Monoclinic BiPN2Cl4 from first principles

The starting structure is that of PNF2 (Cmc2_1), with F replaced by Cl and half of the P replaced by Bi in one ordered arrangement.

VASP relaxed the cell in PBE+D3(BJ), with PBE PAW potentials (N, P, Cl, Bi_d), a 520 eV cutoff, Gaussian smearing of 0.02 eV. That geometry also served for the hybrid HSE06@PBE (GPAW). A copy was also relaxed with the machine-learned potential PET-OMat-S+D3(BJ).

Computing times, on virtual CPUs of a shared server
Method | k-points | One run
PBE+D3(BJ) (VASP) | 4×4×5 | not given
HSE06@PBE (GPAW) | 2×2×3 | 2.4 min on 2 CPUs
PET-OMat-S+D3(BJ) | n/a | under 1 s on 1 CPU
One run is the wall time to compute the 8-atom cell from scratch, at fixed geometry with those k-points, plus any analysis of its bands, orbitals and charges, which differs between methods.

A machine-learned potential finds that this structure, once disturbed, distorts and gains at least 12 meV per atom. The HSE06@PBE k-mesh misses a band edge, which was reached by a step of 0.19 eV along the PBE+D3(BJ) bands. Spin-orbit coupling is left out of the properties listed below, though the crystal holds Bi. The formation energy's elemental references include orthorhombic P.

The crystal is monoclinic (Cm). Its primitive cell in extended XYZ format, in Å:
8
Lattice="3.3099 -5.6697 0.026 3.3099 5.6697 0.026 0.0488 0 5.3373" pbc="T T T"
N 5.714 0 4.387
N 0.611 0 2.142
P 5.737 0 2.784
Cl 2.293 1.9 4.814
Cl 4.606 -1.557 2.137
Cl 2.293 -1.9 4.814
Cl 4.606 1.557 2.137
Bi 0.831 0 0.059

At 0 K, PET-OMat-S+D3(BJ) finds a vibration that is very soft or unstable.

Method | Band gap (eV) | Formation energy (eV/atom) | Volume per atom (Å³)
PBE+D3(BJ) | 0.93 | −0.200 | 25.04
HSE06@PBE | 2.14 | n/a | n/a
PET-OMat-S+D3(BJ) | n/a | −0.338 | 25.38

In PBE+D3(BJ) the gap is indirect; the valence edge is mainly N p and Cl p; the conduction edge is mainly Cl p and Bi s.